Computed properties of Co2Pd2Ni3 (Cm)

The starting structure is that of Ni (Fm-3m), with 2/7 of the Ni replaced by Pd and 2/7 of the Ni replaced by Co in one ordered arrangement.

How was it computed?
The geometry is from PBEsol (our DFT code, 420 eV cutoff) under symmetry constraints. Single-point runs followed with the hybrid HSE06 (our DFT code). Values from the machine-learned potential MACE-MPA-0 follow a separate relaxation.

Computing times, on virtual CPUs of a shared AMD EPYC server
Method | k-points | One run
PBEsol (our DFT code) | 11×11×7 | 2.5 min on 2 CPUs
OFR2 (VASP) | 11×11×7 | not given
r2SCAN (VASP) | 11×11×7 | not given
HSE06 (our DFT code) | 9×9×6 | 2.6 min on 12 CPUs
MACE-MPA-0 | n/a | under 1 s on 1 CPU
PBEsol+DMFT (w2dynamics) | 10×10×6 | not given
One run is the wall time to compute the 7-atom cell from scratch, at fixed geometry with those k-points, plus any analysis of its bands, orbitals and charges, which differs between methods. DMFT's k-points and times are for primitive cells, which can have fewer atoms, and one run covers its bands and all the iterations of its loop.

HSE06 tends to make a metal's bands too wide and its moments too large, so a GGA is often nearer to measurement. The density of states is a broadened average over interpolated bands, and can be 20% or more from the value at the Fermi level itself. Bulk Co2Pd2Ni3 was computed with parallel spins. At its relaxed geometry under PBEsol, the lower of two antiparallel starts ends about 55 meV per magnetic atom higher, and no other order was tried.

Where are the atoms?
The crystal is monoclinic (Cm). Its primitive cell in extended XYZ format, in Å:
7
Lattice="-1.797 -4.044 0 1.797 -4.044 0 0 0.8159 5.6456" pbc="T T T"
Co 0 -6.472 3.197
Co 0 -5.701 0.812
Ni 0 -3.19 1.612
Ni 0 -1.611 4.85
Ni 0 -4.029 4.032
Pd 0 -7.273 5.611
Pd 0 -0.812 2.469

What is known of its stability?
At 0 K, PBEsol finds no imaginary vibration at the zone centre. In PBEsol it is unstable against its elements.

What does the calculation predict?
Formation energy (eV/atom): PBEsol gives 0.048, MACE-MPA-0 gives 0.050
Spin moment per atom (μB): PBEsol gives 0.90, HSE06 gives 1.04
Volume per atom (Å³): PBEsol gives 11.72, MACE-MPA-0 gives 12.38
Bulk modulus (GPa): PBEsol gives 219, MACE-MPA-0 gives 191
Density of states at E_F (states/eV per atom): PBEsol gives 1.13, HSE06 gives 0.32
Shear modulus (GPa): PBEsol gives 95, MACE-MPA-0 gives 87

It has no band gap in PBEsol, and the states at the Fermi level are mainly Ni d and Co d. It has none in HSE06 either. The force field EAM disagrees on the shear modulus, giving 54 GPa. Dynamical mean-field theory (PBEsol+DMFT in w2dynamics; U = 7.3 eV and J = 0.88 eV on Co d; U = 8.5 eV and J = 0.93 eV on Ni d; U = 5.1 eV and J = 0.7 eV on Pd d) describes the paramagnet at 600 K. Such results depend on U and J. The paramagnet is a metal whose quasiparticles are damped, so its mass enhancement is rough. It has a mass enhancement of 4.3 and unscreened d moments of up to 1.6 μB.